Cr4Bi2O9F2 (C2/m)

The starting structure is that of Pb2Ti4O9F2 (C2/m), with Ti replaced by Cr, and Pb replaced by Bi.

VASP relaxed the atoms and the lattice in PBE+U, with PBE PAW potentials (O, F, Cr_pv, Bi), a 520 eV cutoff, Gaussian smearing of 0.05 eV, U = 3.7 eV on Cr d and 6×6×6 k-points along the computed cell's own vectors. r2SCAN was run once at that geometry, with no U, from the same starting spins. Its potential for Cr has the 3p shell in the core. The spins are collinear and spin–orbit coupling is left out, so no moment has an orbital part. An atom's moment is the part within a sphere round it, so the atoms' moments needn't add up to the cell's. In a test, such moments on V to Ni lay typically 0.2 to 0.4 μB from measured ordered moments. In a test, a search of spin orders like the one below ended with antiparallel spins for three in four known antiferromagnets, and with parallel ones for seven in eight ferromagnets.

Computing times, on virtual CPUs of a shared server
Method | k-points | Work | Runs | Total CPU time
PBE+U (VASP) | 6×6×6 | 1 cell of 17 atoms, relaxed | 7 | 8.1 h
r2SCAN (VASP) | 6×6×6 | 1 cell of 17 atoms, fixed geometry | 1 | 2.3 h
A total includes any relaxation, mostly from another method's geometry, and further runs for band edges, spin states, other properties or references, whose cells and meshes can differ.

A machine-learned potential finds that the relaxed structure, once disturbed, distorts and gains about 27 meV per atom or more. In a metal, r2SCAN tends to overstate moments. The PBE+U formation energy is against the pure elements, each relaxed by the same method but with no U on Cr. It includes the fitted corrections of Wang et al. (2021) that the Materials Project uses: −0.687 eV for each O, −0.462 eV for each F and −1.999 eV for each Cr. In a test on known compounds, such values lay typically 0.05 eV per atom from measured enthalpies, and over 0.18 in one case of ten. It doesn't show whether the crystal is stable against other compounds.

Net spin moment of the 17-atom cell: PBE+U gives 10.00 μB, r2SCAN gives 10.00 μB
Formation energy: PBE+U gives −2.072 eV/atom
Volume: PBE+U gives 12.19 Å³ per atom

In PBE+U the state given has parallel spins, and no gap or one of under 0.1 eV. Its spins started with sizes of 4 μB on Cr. The crystal was first relaxed from a start with parallel spins, and two other patterns of signs were then tried at that geometry. The first state is the one given. The nearest other had antiparallel spins that cancel, and lay 62 meV per atom of Cr above it. An order that wasn't tried may lie lower. The relaxation kept the symmetry of the atoms and their starting spins. Any distortions of under 0.02 Å were then averaged out.

The crystal is monoclinic, C2/m (No. 12), with a = 14.632 Å, b = 3.798 Å, c = 10.407 Å, β = 134.2°. These and the sites are of the conventional cell, and the computed one has 17 atoms.

Element | Site | Position | Spin moment in PBE+U (μB) | Spin moment in r2SCAN (μB)
O | 4i | 0.0582, 0, 0.2529 | −0.16 | −0.09
O | 4i | 0.4077, 0, 0.5452 | −0.10 | −0.04
O | 2b | 0, 1/2, 0 | −0.24 | −0.15
O | 4i | 0.1018, 0, 0.6745 | −0.05 | −0.02
O | 4i | 0.2731, 0, 0.6824 | −0.06 | −0.03
F | 4i | 0.3574, 0, 0.0726 | 0.00 | 0.00
Cr | 4i | 0.5573, 0, 0.2220 | 2.58 | 2.45
Cr | 4i | 0.0822, 0, 0.4624 | 2.75 | 2.62
Bi | 4i | 0.2612, 0, 0.2014 | 0.05 | 0.05